Relaxed structures: Pb2Cd2SeTe3

In Pb2Cd2SeTe3, every Pb atom was replaced by Mg, Ge or Hg. Each began in the structure of Pb2Cd2SeTe3, and the atoms and the lattice relaxed within its symmetry.

Pb2Cd2SeTe3 (Pmmm), unstable to distortion according to a learned potential, relaxed in LDA (CP2K):
{"group": "Pmmm", "cell": {"a": 4.273, "b": 6.135, "c": 8.567}, "sites": [["Cd", "1f", 0.5, 0.5, 0], ["Cd", "1h", 0.5, 0.5, 0.5], ["Pb", "2q", 0, 0, 0.265], ["Se", "1d", 0.5, 0, 0.5], ["Te", "1b", 0.5, 0, 0], ["Te", "2r", 0, 0.5, 0.2541]]}

Mg2Cd2SeTe3 (Pmmm), relaxed in PBEsol (VASP):
{"group": "Pmmm", "cell": {"a": 4.101, "b": 5.928, "c": 8.335}, "sites": [["Cd", "1f", 0.5, 0.5, 0], ["Cd", "1h", 0.5, 0.5, 0.5], ["Mg", "2q", 0, 0, 0.2725], ["Se", "1d", 0.5, 0, 0.5], ["Te", "1b", 0.5, 0, 0], ["Te", "2r", 0, 0.5, 0.2542]]}

Mg2Cd2SeTe3 (Pmmm), relaxed in LDA (CP2K):
{"group": "Pmmm", "cell": {"a": 4.101, "b": 5.895, "c": 8.301}, "sites": [["Cd", "1f", 0.5, 0.5, 0], ["Cd", "1h", 0.5, 0.5, 0.5], ["Mg", "2q", 0, 0, 0.2707], ["Se", "1d", 0.5, 0, 0.5], ["Te", "1b", 0.5, 0, 0], ["Te", "2r", 0, 0.5, 0.2539]]}

Ge2Cd2SeTe3 (Pmmm), unstable to distortion according to a learned potential, relaxed in PBEsol (VASP):
{"group": "Pmmm", "cell": {"a": 4.143, "b": 5.904, "c": 8.298}, "sites": [["Cd", "1f", 0.5, 0.5, 0], ["Cd", "1h", 0.5, 0.5, 0.5], ["Ge", "2q", 0, 0, 0.2652], ["Se", "1d", 0.5, 0, 0.5], ["Te", "1b", 0.5, 0, 0], ["Te", "2r", 0, 0.5, 0.2535]]}

Ge2Cd2SeTe3 (Pmmm), unstable to distortion according to a learned potential, relaxed in LDA (CP2K):
{"group": "Pmmm", "cell": {"a": 4.12, "b": 5.873, "c": 8.253}, "sites": [["Cd", "1f", 0.5, 0.5, 0], ["Cd", "1h", 0.5, 0.5, 0.5], ["Ge", "2q", 0, 0, 0.2657], ["Se", "1d", 0.5, 0, 0.5], ["Te", "1b", 0.5, 0, 0], ["Te", "2r", 0, 0.5, 0.2535]]}

Hg2Cd2SeTe3 (Pmmm), unstable to distortion according to a learned potential, relaxed in PBEsol (VASP):
{"group": "Pmmm", "cell": {"a": 4.181, "b": 5.934, "c": 8.406}, "sites": [["Cd", "1f", 0.5, 0.5, 0], ["Cd", "1h", 0.5, 0.5, 0.5], ["Hg", "2q", 0, 0, 0.2636], ["Se", "1d", 0.5, 0, 0.5], ["Te", "1b", 0.5, 0, 0], ["Te", "2r", 0, 0.5, 0.2535]]}

Hg2Cd2SeTe3 (Pmmm), unstable to distortion according to a learned potential, relaxed in LDA (CP2K):
{"group": "Pmmm", "cell": {"a": 4.156, "b": 5.898, "c": 8.347}, "sites": [["Cd", "1f", 0.5, 0.5, 0], ["Cd", "1h", 0.5, 0.5, 0.5], ["Hg", "2q", 0, 0, 0.2644], ["Se", "1d", 0.5, 0, 0.5], ["Te", "1b", 0.5, 0, 0], ["Te", "2r", 0, 0.5, 0.2538]]}

Hg2Cd2SeTe3 (Pmmm), held on the lattice of Pb2Cd2SeTe3, relaxed in r2SCAN (our DFT code):
{"group": "Pmmm", "cell": {"a": 4.373, "b": 6.295, "c": 8.769}, "sites": [["Cd", "1f", 0.5, 0.5, 0], ["Cd", "1h", 0.5, 0.5, 0.5], ["Hg", "2q", 0, 0, 0.2657], ["Se", "1d", 0.5, 0, 0.5], ["Te", "1b", 0.5, 0, 0], ["Te", "2r", 0, 0.5, 0.2552]]}

Hg2Cd2SeTe3 (Pmmm), held on the lattice of Pb2Cd2SeTe3, relaxed in PBEsol (VASP):
{"group": "Pmmm", "cell": {"a": 4.321, "b": 6.203, "c": 8.665}, "sites": [["Cd", "1f", 0.5, 0.5, 0], ["Cd", "1h", 0.5, 0.5, 0.5], ["Hg", "2q", 0, 0, 0.2646], ["Se", "1d", 0.5, 0, 0.5], ["Te", "1b", 0.5, 0, 0], ["Te", "2r", 0, 0.5, 0.2547]]}

Hg2Cd2SeTe3 (Pmmm), held on the lattice of Pb2Cd2SeTe3, relaxed in LDA (CP2K):
{"group": "Pmmm", "cell": {"a": 4.273, "b": 6.135, "c": 8.567}, "sites": [["Cd", "1f", 0.5, 0.5, 0], ["Cd", "1h", 0.5, 0.5, 0.5], ["Hg", "2q", 0, 0, 0.2653], ["Se", "1d", 0.5, 0, 0.5], ["Te", "1b", 0.5, 0, 0], ["Te", "2r", 0, 0.5, 0.2546]]}
